Tetragonal InGa2AlSb4 from first principles

The starting structure is that of GaSb (F-43m), with 1/4 of the Ga replaced by In and 1/4 of the Ga replaced by Al in one ordered arrangement.

How was it computed?
Structure relaxed by HSE06 in our DFT code. Relaxed separately: r2SCAN (our DFT code) and r2SCAN+SOC (our DFT code).

Computing times, on virtual CPUs of a shared AMD EPYC server
Method | k-points | One run
HSE06 (our DFT code) | 5×5×5 | 63 s on 4 CPUs
r2SCAN (our DFT code) | 5×5×5 | 62 s on 1 CPU
r2SCAN+SOC (our DFT code) | 5×5×5 | 63 s on 2 CPUs
TM (VASP) | 5×5×5 | not given
sX-LDA (VASP) | 3×3×3 | not given
One run is the wall time to compute the 8-atom cell from scratch, at fixed geometry with those k-points, plus any analysis of its bands, orbitals and charges, which differs between methods. Semilocal runs correct the energies, forces and stresses of sX-LDA (VASP) for a coarse k-mesh, and a single run's time leaves them out.

Where are the atoms?
The crystal is tetragonal (I-42m). Its primitive cell in POSCAR format:
InGa2AlSb4
1.0
-3.1223 3.1223 6.2517
3.1223 -3.1223 6.2517
3.1223 3.1223 -6.2517
Al Ga In Sb
1 2 1 4
Direct
0 0 0
0.75 0.25 0.5
0.25 0.75 0.5
0.5 0.5 0
0.3693 0.8893 0
0.8893 0.3693 0
0.1107 0.1107 0.4799
0.6307 0.6307 0.5201

Al has 4 Sb at 2.67 Å; In has 4 Sb at 2.81 Å; Ga has 4 Sb at 2.68 Å.

What is known of its stability?
At 0 K, HSE06 finds no imaginary vibration at the zone centre.

What does the calculation predict?
Band gap (eV): HSE06 gives 0.81, r2SCAN gives 0.51, r2SCAN+SOC gives 0.30
Formation energy (eV/atom): HSE06 gives −0.245, r2SCAN gives −0.235, r2SCAN+SOC gives −0.236
Volume per atom (Å³): HSE06 gives 30.47, r2SCAN gives 30.49, r2SCAN+SOC gives 30.49
Harmonic-mean electron mass (m_e): r2SCAN gives 0.038, r2SCAN+SOC gives 0.029

In HSE06 the gap is direct. TM in the program VASP disagrees on the formation energy, giving −0.053 eV/atom. Local-orbital PBEsol in the program CP2K disagrees on the band gap, giving 0.00 eV.